Relaxed structures: ZnGePAs

Films of ZnGePAs with (11-20) faces were cut to different thicknesses. Each has the bulk's composition, and bare surfaces. Indices refer to the conventional cell of the ordered crystal (R3m). The in-plane lattice was held at the bulk's, and all atoms relaxed.

ZnGePAs (R3m), relaxed in PBEsol (VASP):
{"group": "R3m", "cell": {"a": 3.919, "c": 19.102}, "sites": [["As", "3a", 0, 0, 0.5038], ["Ge", "3a", 0, 0, 0.1144], ["P", "3a", 0, 0, 0.9951], ["Zn", "3a", 0, 0, 0.6368]]}

The (11-20) surface of ZnGePAs (R3m), 3.9 Å film, relaxed in PBEsol (VASP):
8
Lattice="6.7574 -0.0003 0 -2.2723 6.3958 0 0 0 14.9597" pbc="T T F"
P 5.468 3.358 6.18
As 3.206 0.093 6.416
Ge 3.675 2.376 7.088
Zn -1.122 5.366 7.308
Zn 0.014 2.168 7.652
Ge 2.539 5.573 7.872
As 2.07 3.291 8.544
P 6.605 0.16 8.78

The (11-20) surface of ZnGePAs (R3m), 5.9 Å film, relaxed in PBEsol (VASP):
12
Lattice="6.7574 -0.0003 0 -2.2723 6.3958 0 0 0 16.9194" pbc="T T F"
P 5.612 3.21 6.257
As 1.139 6.366 6.312
Ge 3.671 2.303 6.877
Zn -1.077 5.433 6.935
P 6.668 0.171 8.46
Zn -0.449 2.491 8.46
As 2.011 3.287 8.46
Ge 2.218 5.793 8.46
Ge 3.671 2.303 10.042
Zn -1.077 5.433 9.984
As 1.139 6.366 10.608
P 5.612 3.21 10.662

The (11-20) surface of ZnGePAs (R3m), 7.8 Å film, relaxed in PBEsol (VASP):
16
Lattice="6.7574 -0.0003 0 -2.2723 6.3958 0 0 0 18.8791" pbc="T T F"
P -1.134 3.226 6.165
As 1.136 6.363 6.374
Ge 3.739 2.315 6.886
Zn -1.061 5.378 7.034
Zn -0.349 2.431 8.31
As 2.083 3.227 8.439
Ge 2.301 5.711 8.414
P 6.71 0.129 8.555
P 5.573 3.327 10.324
As 3.22 0.029 10.44
Ge 3.437 2.513 10.465
Zn -1.485 5.629 10.569
Zn 0.075 2.18 11.846
Ge 2.603 5.513 11.994
As 2.272 3.165 12.505
P 0.003 0.029 12.714
